Relaxed structures: CSi7

One point defect at a time was put into CSi7: Si vacancy (site 2 of 5); Si vacancy (site 5 of 5); O interstitial. The perfect cell has 32 atoms. Its lattice was held, and the atoms relaxed.

A neutral Si vacancy (site 2 of 5) in CSi7 (Amm2), 32-atom cell, relaxed in r2SCAN (VASP):
{"group": "Imm2", "cell": {"a": 7.356, "b": 14.581, "c": 10.395}, "sites": [["C", "4d", 0, 0.124, 0.3714], ["C", "4d", 0, 0.3769, 0.378], ["Si", "2a", 0, 0, 0.2683], ["Si", "2a", 0, 0, 0.7429], ["Si", "2b", 0, 0.5, 0.269], ["Si", "4c", 0.2063, 0.5, 0.6543], ["Si", "4c", 0.2465, 0.5, 0.1169], ["Si", "4d", 0, 0.1198, 0.8864], ["Si", "4d", 0, 0.2445, 0.7461], ["Si", "4d", 0, 0.2512, 0.2672], ["Si", "4d", 0, 0.3909, 0.8356], ["Si", "8e", 0.2145, 0.3792, 0.4953], ["Si", "8e", 0.2306, 0.1222, 0.4712], ["Si", "8e", 0.2477, 0.2545, 0.1169]]}

A neutral Si vacancy (site 2 of 5) in CSi7 (Amm2), 32-atom cell, relaxed in PBEsol (VASP):
{"group": "Imm2", "cell": {"a": 7.358, "b": 14.524, "c": 10.363}, "sites": [["C", "4d", 0, 0.1246, 0.6136], ["C", "4d", 0, 0.377, 0.6064], ["Si", "2a", 0, 0, 0.2417], ["Si", "2a", 0, 0, 0.7161], ["Si", "2b", 0, 0.5, 0.7136], ["Si", "4c", 0.2022, 0.5, 0.3261], ["Si", "4c", 0.2452, 0.5, 0.8674], ["Si", "4d", 0, 0.1197, 0.0953], ["Si", "4d", 0, 0.2453, 0.2366], ["Si", "4d", 0, 0.2513, 0.7151], ["Si", "4d", 0, 0.3958, 0.152], ["Si", "8e", 0.2127, 0.38, 0.488], ["Si", "8e", 0.2305, 0.1223, 0.5147], ["Si", "8e", 0.2469, 0.2546, 0.8667]]}

A neutral Si vacancy (site 5 of 5) in CSi7 (Amm2), 32-atom cell, relaxed in r2SCAN (VASP):
{"group": "Imm2", "cell": {"a": 7.356, "b": 14.581, "c": 10.395}, "sites": [["C", "4d", 0, 0.1231, 0.3819], ["C", "4d", 0, 0.3759, 0.3754], ["Si", "2a", 0, 0, 0.2729], ["Si", "2b", 0, 0.5, 0.2722], ["Si", "2b", 0, 0.5, 0.7471], ["Si", "4c", 0.2061, 0, 0.6582], ["Si", "4c", 0.2467, 0, 0.1209], ["Si", "4d", 0, 0.1091, 0.8398], ["Si", "4d", 0, 0.2488, 0.2711], ["Si", "4d", 0, 0.2555, 0.75], ["Si", "4d", 0, 0.3801, 0.8904], ["Si", "8e", 0.2144, 0.1208, 0.4993], ["Si", "8e", 0.2305, 0.3778, 0.4753], ["Si", "8e", 0.2477, 0.2456, 0.121]]}

A neutral Si vacancy (site 5 of 5) in CSi7 (Amm2), 32-atom cell, relaxed in PBEsol (VASP):
{"group": "Imm2", "cell": {"a": 7.358, "b": 14.524, "c": 10.363}, "sites": [["C", "4d", 0, 0.123, 0.6185], ["C", "4d", 0, 0.3754, 0.6257], ["Si", "2a", 0, 0, 0.7257], ["Si", "2b", 0, 0.5, 0.2538], ["Si", "2b", 0, 0.5, 0.7282], ["Si", "4c", 0.2026, 0, 0.3385], ["Si", "4c", 0.2453, 0, 0.8795], ["Si", "4d", 0, 0.1037, 0.1641], ["Si", "4d", 0, 0.2487, 0.7272], ["Si", "4d", 0, 0.2544, 0.2486], ["Si", "4d", 0, 0.3801, 0.1076], ["Si", "8e", 0.2127, 0.12, 0.5002], ["Si", "8e", 0.2305, 0.3777, 0.5268], ["Si", "8e", 0.2469, 0.2454, 0.8788]]}

A neutral O interstitial in CSi7 (Amm2), 32-atom cell, relaxed in r2SCAN (VASP):
33
Lattice="0 -7.3558 0 -7.2906 -3.6779 -5.1975 7.2906 3.6779 -5.1975" pbc="T T T"
Si -0.009 -5.489 -9.11
Si 0.041 -1.853 -9.084
Si 0.063 -3.681 -7.761
Si -3.599 -3.845 -7.677
Si -0.009 -7.331 -7.619
Si 3.692 0.047 -7.637
Si -3.599 -7.67 -7.457
C 1.785 0.097 -6.568
C -5.401 -7.409 -6.446
C -1.797 -7.409 -6.446
Si -5.454 -3.726 -6.406
Si -1.744 -3.726 -6.406
Si 1.885 -3.636 -6.409
Si 5.498 -3.636 -6.409
Si 1.812 -1.484 -5.448
Si 5.571 -1.484 -5.448
Si -5.446 -9.02 -5.289
Si -5.426 -5.775 -5.298
Si -1.772 -5.775 -5.298
Si 1.863 -5.713 -5.316
Si -1.752 -1.664 -5.289
Si 5.52 1.643 -5.316
Si 3.692 -1.57 -4.183
Si -3.599 -9.159 -3.908
Si -3.599 -5.517 -3.897
Si 0.051 -5.53 -3.887
Si 0.101 -1.811 -3.912
Si 3.692 1.597 -3.867
O 3.692 -3.107 -3.627
Si -3.599 -7.339 -2.57
Si 0.03 -0.003 -2.564
Si 0.101 -3.653 -2.422
C -1.692 -3.581 -1.37

A neutral O interstitial in CSi7 (Amm2), 32-atom cell, relaxed in PBEsol (VASP):
33
Lattice="0 -7.3584 0 -7.2621 -3.6792 -5.1813 7.2621 3.6792 -5.1813" pbc="T T T"
Si -0.009 -5.491 -9.084
Si 0.039 -1.846 -9.049
Si 0.074 -3.682 -7.733
Si -0.012 -7.326 -7.587
Si -3.585 -3.9 -7.621
Si 3.677 0.059 -7.595
Si -3.585 -7.68 -7.432
C 1.781 0.107 -6.567
C -5.384 -7.394 -6.444
C -1.786 -7.394 -6.444
Si -5.446 -3.717 -6.36
Si -1.724 -3.717 -6.36
Si 1.886 -3.637 -6.359
Si 5.469 -3.637 -6.359
Si 1.799 -1.467 -5.445
Si 5.555 -1.467 -5.445
Si -5.424 -8.996 -5.286
Si -5.408 -5.782 -5.286
Si -1.762 -5.782 -5.286
Si 1.861 -5.732 -5.302
Si -1.746 -1.637 -5.286
Si 5.493 1.626 -5.302
Si 3.677 -1.595 -4.175
Si -3.585 -9.158 -3.898
Si -3.585 -5.498 -3.883
Si 0.053 -5.525 -3.867
Si 0.101 -1.812 -3.903
Si 3.677 1.553 -3.837
O 3.677 -3.175 -3.684
Si -3.585 -7.331 -2.563
Si 0.019 -0.003 -2.551
Si 0.104 -3.647 -2.406
C -1.689 -3.572 -1.385
